Crystal record: Cd3SnZnTe5 (R3m)

This crystal was built from Pb3SnZnTe5 (R3m; itself made from PbTe by substitution) by replacing Pb by Cd.

PBEsol: plane-wave DFT (our DFT code), gave the structure
PET-OMat-S: machine-learned potential, relaxed for itself

Computing times, on virtual CPUs of a shared AMD EPYC server
Method | k-points | One run
PBEsol (our DFT code) | 8×8×8 | 2.6 min on 1 CPU
r2SCAN (VASP) | 8×8×8 | not given
HISS (our DFT code) | 4×4×4 | 83 s on 4 CPUs
HSE06 (our DFT code) | 4×4×4 | 1.8 min on 4 CPUs
PET-OMat-S | n/a | under 1 s on 1 CPU
One run is the wall time to compute the 10-atom cell from scratch, at fixed geometry with those k-points, plus any analysis of its bands, orbitals and charges, which differs between methods.

A machine-learned potential finds that this structure, once disturbed, distorts and gains at least 141 meV per atom. In a related crystal, the density of states at E_F still moved on a denser k-mesh. The density of states is a broadened average over interpolated bands, and can be 20% or more from the value at the Fermi level itself.

{"space_group": "R3m (No. 160, hexagonal axes)", "abc_angstrom": [4.219, 4.219, 52.066], "angles": [90, 90, 120], "sites": [["Zn", "3a", 0, 0, 0.5036], ["Sn", "3a", 0, 0, 0.1021], ["Te", "3a", 0, 0, 0.9995], ["Te", "3a", 0, 0, 0.5986], ["Te", "3a", 0, 0, 0.1969], ["Te", "3a", 0, 0, 0.8044], ["Te", "3a", 0, 0, 0.3993], ["Cd", "3a", 0, 0, 0.2983], ["Cd", "3a", 0, 0, 0.8994], ["Cd", "3a", 0, 0, 0.6978]]}

Method | Formation energy (eV/atom) | Volume per atom (Å³) | Density of states at E_F (states/eV per atom)
PBEsol | −0.262 | 26.75 | 0.18
PET-OMat-S | −0.267 | 28.58 | n/a

It has no band gap in PBEsol.

At 0 K, PET-OMat-S finds it unstable, with imaginary vibration at the zone centre (down to 32i cm⁻¹).